Relaxed structures: In3P2As

In In3P2As, every In atom was replaced by Al or Ga. Each began in the structure of In3P2As, and the atoms and the lattice relaxed within its symmetry.

In3P2As (P3m1), relaxed in r2SCAN+D3(BJ) (GPAW):
{"group": "P3m1", "cell": {"a": 4.198, "c": 10.287}, "sites": [["As", "1a", 0, 0, 0.751], ["In", "1a", 0, 0, 0.0059], ["In", "1b", "1/3", "2/3", 0.3334], ["In", "1c", "2/3", "1/3", 0.6606], ["P", "1b", "1/3", "2/3", 0.0857], ["P", "1c", "2/3", "1/3", 0.4134]]}

Al3P2As (P3m1), relaxed in r2SCAN+D3(BJ) (GPAW):
{"group": "P3m1", "cell": {"a": 3.906, "c": 9.571}, "sites": [["Al", "1a", 0, 0, 0.0063], ["Al", "1b", "1/3", "2/3", 0.3333], ["Al", "1c", "2/3", "1/3", 0.6603], ["As", "1a", 0, 0, 0.7508], ["P", "1b", "1/3", "2/3", 0.086], ["P", "1c", "2/3", "1/3", 0.4133]]}

Ga3P2As (P3m1), relaxed in r2SCAN+D3(BJ) (GPAW):
{"group": "P3m1", "cell": {"a": 3.904, "c": 9.562}, "sites": [["As", "1a", 0, 0, 0.7505], ["Ga", "1a", 0, 0, 0.0059], ["Ga", "1b", "1/3", "2/3", 0.3334], ["Ga", "1c", "2/3", "1/3", 0.6606], ["P", "1b", "1/3", "2/3", 0.086], ["P", "1c", "2/3", "1/3", 0.4137]]}

Ga3P2As (P3m1), relaxed in LDA (CP2K):
{"group": "P3m1", "cell": {"a": 3.871, "c": 9.485}, "sites": [["As", "1a", 0, 0, 0.7505], ["Ga", "1a", 0, 0, 0.0066], ["Ga", "1b", "1/3", "2/3", 0.3334], ["Ga", "1c", "2/3", "1/3", 0.6598], ["P", "1b", "1/3", "2/3", 0.0863], ["P", "1c", "2/3", "1/3", 0.4134]]}

Ga3P2As (P3m1), held on the lattice of In3P2As, relaxed in r2SCAN+D3(BJ) (GPAW):
{"group": "P3m1", "cell": {"a": 4.198, "c": 10.286}, "sites": [["As", "1a", 0, 0, 0.7489], ["Ga", "1a", 0, 0, 0.006], ["Ga", "1b", "1/3", "2/3", 0.3332], ["Ga", "1c", "2/3", "1/3", 0.6606], ["P", "1b", "1/3", "2/3", 0.087], ["P", "1c", "2/3", "1/3", 0.4144]]}

Ga3P2As (P3m1), held on the lattice of In3P2As, relaxed in LDA (CP2K):
{"group": "P3m1", "cell": {"a": 4.176, "c": 10.244}, "sites": [["As", "1a", 0, 0, 0.7486], ["Ga", "1a", 0, 0, 0.0067], ["Ga", "1b", "1/3", "2/3", 0.3333], ["Ga", "1c", "2/3", "1/3", 0.6597], ["P", "1b", "1/3", "2/3", 0.0875], ["P", "1c", "2/3", "1/3", 0.4142]]}
